Magnetic moments of Gd2Os3Ga8Al2 (P4/mbm)

The starting structure is that of Er2Os3Ga10 (P4/mbm), with Er replaced by Gd, and the Ga on one of its sites replaced by Al.

VASP relaxed the atoms and the lattice in PBE+U, with PBE PAW potentials (Al, Ga_d, Gd, Os), a 520 eV cutoff, Gaussian smearing of 0.1 eV, U = 6 eV on Gd f and 3×3×4 k-points along the computed cell's own vectors. The spins are collinear and spin–orbit coupling is left out, so no moment has an orbital part. An atom's moment is the part within a sphere round it, so the atoms' moments needn't add up to the cell's. In a test, a search of spin orders like the one below ended with antiparallel spins for three in four known antiferromagnets, and with parallel ones for seven in eight ferromagnets.

Computing times, on virtual CPUs of a shared server
Method | k-points | Work | Runs | Total CPU time
PBE+U (VASP) | 3×3×4 | 1 cell of 30 atoms, relaxed | 5 | 33 h
A total includes any relaxation, mostly from another method's geometry, and further runs for band edges, spin states, other properties or references, whose cells and meshes can differ.

The PBE+U formation energy is against the pure elements, each relaxed by the same method, and has no fitted corrections. In a test on known compounds, such values lay typically 0.05 eV per atom from measured enthalpies, and over 0.18 in one case of ten. It doesn't show whether the crystal is stable against other compounds.

The crystal is tetragonal (P4/mbm). Its 30-atom cell in POSCAR format:
Gd2Os3Ga8Al2
1.0
8.9152 0 0
0 8.9152 0
0 0 6.5364
Al Ga Gd Os
4 16 4 6
Direct
0.5 0 0.2975
0 0.5 0.7025
0 0.5 0.2975
0.5 0 0.7025
0.9406 0.206 0.2946
0.706 0.4406 0.2946
0.5594 0.706 0.7054
0.294 0.5594 0.7054
0.794 0.9406 0.2946
0.9406 0.206 0.7054
0.294 0.5594 0.2946
0.0594 0.794 0.2946
0.706 0.4406 0.7054
0.4406 0.294 0.7054
0.0594 0.794 0.7054
0.206 0.0594 0.7054
0.794 0.9406 0.7054
0.206 0.0594 0.2946
0.5594 0.706 0.2946
0.4406 0.294 0.2946
0.6856 0.1856 0
0.3144 0.8144 0
0.8144 0.6856 0
0.1856 0.3144 0
0.6771 0.1771 0.5
0.8229 0.6771 0.5
0.1771 0.3229 0.5
0 0 0
0.3229 0.8229 0.5
0.5 0.5 0

Spin moments in μB, in the same order of atoms:
PBE+U: 0.00 0.00 0.00 0.00 0.00 0.00 0.00 0.00 0.00 0.00 0.00 0.00 0.00 0.00 0.00 0.00 0.00 0.00 0.00 0.00 6.90 6.90 −6.90 −6.90 0.00 0.00 0.00 0.00 0.00 0.00

Property | Method and value
Net spin moment of the 30-atom cell | PBE+U gives 0.00 μB
Formation energy | PBE+U gives −0.402 eV/atom
Volume | PBE+U gives 17.32 Å³ per atom

In PBE+U the state given has antiparallel spins that cancel, and no gap or one of under 0.1 eV. Its spins started with sizes of 7 μB on Gd. The crystal was first relaxed from a start with parallel spins, and two other patterns of signs were then tried at that geometry. The lower lay 4 meV per atom of Gd below the first state, so it was relaxed in its turn and is the one given. The first had parallel spins, with a net moment of 28.11 μB for this cell. So small a difference leaves the true order open. The relaxation kept the symmetry of the atoms and their starting spins. Any distortions of under 0.02 Å were then averaged out.